Relaxed structures: Ru4Ge3Si3

One point defect at a time was put into Ru4Ge3Si3: Si vacancy (8-fold site); Si-on-Ru antisite (site 3 of 5). The perfect cell has 40 atoms. Its lattice was held, and the atoms relaxed.

Ru4Ge3Si3 (C2), relaxed in r2SCAN:
{"group": "C2", "cell": {"a": 7.939, "b": 8.077, "c": 9.04, "beta": 90.19}, "sites": [["Ge", "2a", 0, 0.1784, 0], ["Ge", "2a", 0, 0.8327, 0], ["Ge", "4c", 0.0835, 0.2728, 0.3483], ["Ge", "4c", 0.2234, 0.5738, 0.155], ["Ru", "2a", 0, 0.4872, 0], ["Ru", "2b", 0, 0.4999, 0.5], ["Ru", "4c", 0.005, 0.9931, 0.2585], ["Ru", "4c", 0.2407, 0.7383, 0.8678], ["Ru", "4c", 0.2473, 0.7469, 0.3844], ["Si", "4c", 0.0681, 0.7254, 0.6496], ["Si", "4c", 0.1668, 0.9944, 0.5042], ["Si", "4c", 0.1853, 0.4562, 0.7961]]}

Ru4Ge3Si3 (C2), relaxed in PBEsol:
{"group": "C2", "cell": {"a": 7.91, "b": 8.024, "c": 9.035, "beta": 90.05}, "sites": [["Ge", "2a", 0, 0.1756, 0], ["Ge", "2a", 0, 0.832, 0], ["Ge", "4c", 0.0781, 0.2772, 0.3448], ["Ge", "4c", 0.2193, 0.5722, 0.1597], ["Ru", "2a", 0, 0.4884, 0], ["Ru", "2b", 0, 0.5028, 0.5], ["Ru", "4c", 0.0035, 0.9938, 0.2575], ["Ru", "4c", 0.2425, 0.7397, 0.8692], ["Ru", "4c", 0.2475, 0.7485, 0.3833], ["Si", "4c", 0.0709, 0.7238, 0.6519], ["Si", "4c", 0.1682, 0.9967, 0.5027], ["Si", "4c", 0.1966, 0.4487, 0.8084]]}

A neutral Si vacancy (8-fold site) in Ru4Ge3Si3 (C2), 40-atom cell, relaxed in r2SCAN:
39
Lattice="7.9393 0 -0.0133 0 -8.0774 0 -3.9544 4.0387 -9.0331" pbc="T T T"
Ru 0.009 3.998 -8.972
Ru 3.99 -0.069 -8.928
Ru 2.106 1.937 -7.768
Ru -1.95 -2.05 -7.696
Ge -2.033 0.691 -7.695
Ge 1.836 -3.484 -7.561
Si 2.09 -0.694 -7.648
Si -1.384 -4.281 -6.997
Ru 4.05 -4.168 -6.669
Ru 0.039 0.001 -6.613
Si 3.77 1.367 -6.277
Ge 4.326 -1.677 -6.057
Ge 0.811 2.27 -5.769
Si -0.639 -2.138 -5.733
Ru 1.899 -1.995 -5.512
Ru -2.015 1.997 -5.456
Ru -0.107 -4.029 -4.479
Si 5.225 -3.976 -4.506
Si -1.323 -0.035 -4.479
Si 1.357 0.048 -4.497
Ru 3.951 0.011 -4.315
Ru 2.008 -6.025 -3.405
Ge 3.218 -2.137 -3.374
Ru 5.982 -2.01 -3.396
Si 4.551 -6.09 -3.213
Si 0.576 -2.178 -3.218
Ge -0.676 -5.882 -3.097
Ru -0.005 -0.013 -2.287
Ru 3.973 -4.069 -2.179
Si 1.446 -4.336 -1.853
Si 5.369 -0.241 -1.89
Ge 2.526 0.256 -1.841
Ge 6.265 -3.475 -1.454
Ru 1.92 -2.105 -1.164
Ru 5.924 -6.095 -1.044
Ge 0.166 -6.67 -0.079
Ge 3.777 -5.479 -0.096
Ge 4.067 -2.527 -0.051
Ge 7.884 -1.356 -0.088

A neutral Si vacancy (8-fold site) in Ru4Ge3Si3 (C2), 40-atom cell, relaxed in PBEsol:
39
Lattice="7.9102 0 -0.0033 0 -8.0237 0 -3.9514 4.0118 -9.0332" pbc="T T T"
Ru -3.917 -0.108 -8.988
Ge -3.933 2.666 -9.031
Ru -0.009 3.962 -8.995
Ru -1.952 -2.021 -7.751
Ru 2.084 1.88 -7.815
Ge 1.785 -3.457 -7.552
Si 2.149 -0.634 -7.587
Ge -2.141 0.669 -7.603
Si -1.413 -4.274 -7.049
Ru 4.022 -4.119 -6.715
Ru 0.023 -0.007 -6.661
Ge 4.319 -1.67 -6.045
Si 3.548 1.635 -5.98
Si -0.678 -2.105 -5.767
Ge 0.771 2.239 -5.818
Ru 1.883 -1.998 -5.523
Ru -2.012 1.986 -5.479
Ru -0.136 -3.992 -4.566
Si 5.141 -3.973 -4.508
Si -1.335 -0.005 -4.471
Si 1.321 0.019 -4.493
Ru 3.931 0.015 -4.308
Ru 2.029 -5.967 -3.494
Ge 3.2 -2.135 -3.38
Ru 5.94 -2.001 -3.43
Si 4.59 -6.078 -3.175
Si 0.553 -2.225 -3.202
Ge -0.589 -5.772 -3.061
Ru -0.008 -0.028 -2.31
Ru 3.984 -4.043 -2.173
Ge 2.504 0.286 -1.856
Si 5.412 -0.309 -1.824
Si 1.581 -4.415 -1.749
Ge 6.236 -3.393 -1.431
Ru 1.915 -2.101 -1.194
Ru 5.915 -6.068 -1.067
Ge 0.14 -6.683 -0.077
Ge 3.835 -5.417 -0.052
Ge 3.991 -2.546 -0.002

A neutral Si-on-Ru antisite (site 3 of 5) in Ru4Ge3Si3 (C2), 40-atom cell, relaxed in r2SCAN:
40
Lattice="7.9393 0 -0.0133 0 -8.0774 0 -3.9544 4.0387 -9.0331" pbc="T T T"
Ge 3.698 -2.605 -8.898
Ge 0.4 -1.906 -8.603
Ru -2.006 -2.012 -8.008
Ru 1.984 1.895 -7.906
Ge -2.276 0.659 -7.651
Si -1.448 -4.259 -7.22
Ge 1.438 -3.775 -7.179
Si 2.519 -0.33 -7.243
Ru 3.959 -4.04 -6.793
Ru 0.02 -0.085 -6.785
Ge 4.555 -1.774 -5.953
Si 3.433 1.85 -5.923
Si -0.767 -2.044 -5.832
Ge 0.638 2.054 -5.798
Ru -2.037 2.047 -5.667
Ru 2.007 -1.957 -5.533
Ru 0.004 -3.955 -4.775
Si 2.68 -4.027 -4.591
Si 5.333 -4.029 -4.59
Si -1.312 0.143 -4.503
Ru 4.003 0.061 -4.474
Si 1.327 -0.039 -4.412
Ru 5.978 -1.968 -3.59
Ru 2.038 -6.045 -3.503
Si 4.678 -6.122 -3.317
Si 0.513 -2.225 -3.183
Ge 3.259 -1.795 -3.198
Ge -0.193 -5.351 -2.732
Ru 3.936 -4.032 -2.458
Ru -0.054 -0.001 -2.394
Si 5.364 -0.092 -1.997
Ge 6.129 -3.305 -1.492
Ru 5.949 -5.948 -1.371
Ge 2.053 -7.457 -1.262
Si 1.95 -4.718 -1.306
Ru 1.922 -2.112 -1.217
Ru -0.026 -4.094 -0.107
Ge 3.934 -3.182 -0.069
Ge 7.886 -1.36 -0.081
Si 3.92 -0.802 -0.045

A neutral Si-on-Ru antisite (site 3 of 5) in Ru4Ge3Si3 (C2), 40-atom cell, relaxed in PBEsol:
40
Lattice="7.9102 0 -0.0033 0 -8.0237 0 -3.9514 4.0118 -9.0332" pbc="T T T"
Ge 3.68 -2.586 -8.892
Ge 0.352 -1.914 -8.619
Ru -2.018 -1.989 -8
Ru 1.959 1.885 -7.909
Ge -2.287 0.663 -7.626
Si -1.487 -4.254 -7.272
Si 2.452 -0.372 -7.302
Ge 1.42 -3.741 -7.17
Ru 3.936 -4.007 -6.779
Ru 0.006 -0.082 -6.775
Ge 4.514 -1.726 -5.962
Si 3.418 1.821 -5.94
Si -0.771 -2.04 -5.833
Ge 0.634 2.046 -5.8
Ru -2.024 2.051 -5.656
Ru 1.999 -1.939 -5.542
Ru 0.012 -3.922 -4.759
Si 2.655 -3.993 -4.572
Si 5.304 -3.98 -4.582
Si -1.304 0.148 -4.499
Ru 3.992 0.077 -4.456
Si 1.338 -0.043 -4.398
Ru 5.955 -1.943 -3.57
Ru 2.031 -6.003 -3.482
Si 4.659 -6.074 -3.292
Ge 3.261 -1.762 -3.169
Si 0.504 -2.241 -3.134
Ge -0.247 -5.379 -2.805
Ru 3.924 -3.999 -2.444
Ru -0.05 0.006 -2.382
Si 5.363 -0.106 -1.955
Ge 6.127 -3.27 -1.494
Ge 2.08 -7.408 -1.268
Ru 5.923 -5.893 -1.341
Si 1.912 -4.681 -1.324
Ru 1.929 -2.092 -1.191
Ru -0.024 -4.048 -0.098
Ge 3.923 -3.201 -0.061
Ge 7.863 -1.336 -0.058
Si 3.936 -0.819 -0.044
